Relaxed structures: InGaSb2

Films of InGaSb2 with (11-20) faces were cut to different thicknesses. Each has the bulk's composition, and bare surfaces. Indices refer to the conventional cell of the ordered crystal (R3m). On the cubic axes of the simpler crystal in which Ga and In aren't told apart, (11-20) is of the type {110}. The in-plane lattice was held at the bulk's, and all atoms relaxed.

The (11-20) surface of InGaSb2 (R3m), 6.8 Å film, relaxed in r2SCAN (VASP):
12
Lattice="7.7941 0.0019 0 -2.5865 7.3312 0 0 0 17.5454" pbc="T T F"
Sb 6.42 3.574 6.177
Sb 4.032 0.049 6.362
In -1.098 6.274 6.903
Ga 4.111 2.619 7.035
Sb 7.512 0.094 8.773
In -0.266 2.937 8.773
Sb 2.482 3.852 8.773
Ga 2.372 6.586 8.773
Ga 4.111 2.619 10.511
In -1.098 6.274 10.642
Sb 4.032 0.049 11.184
Sb 6.42 3.574 11.368

The (11-20) surface of InGaSb2 (R3m), 9.1 Å film, relaxed in r2SCAN (VASP):
16
Lattice="7.7941 0.0019 0 -2.5865 7.3312 0 0 0 19.8181" pbc="T T F"
Sb 6.398 3.588 6.081
Sb 4.034 0.046 6.416
Ga 4.178 2.606 7.128
In -1.049 6.204 7.062
In -0.139 2.853 8.541
Ga 2.469 6.517 8.738
Sb 2.548 3.804 8.839
Sb 7.582 0.052 8.905
Sb 6.289 3.717 10.914
Sb 3.841 0.138 10.979
Ga 3.763 2.851 11.08
In -1.432 6.518 11.277
Ga 2.885 6.271 12.69
In 0.244 2.538 12.756
Sb 2.74 3.711 13.402
Sb 5.105 7.254 13.737
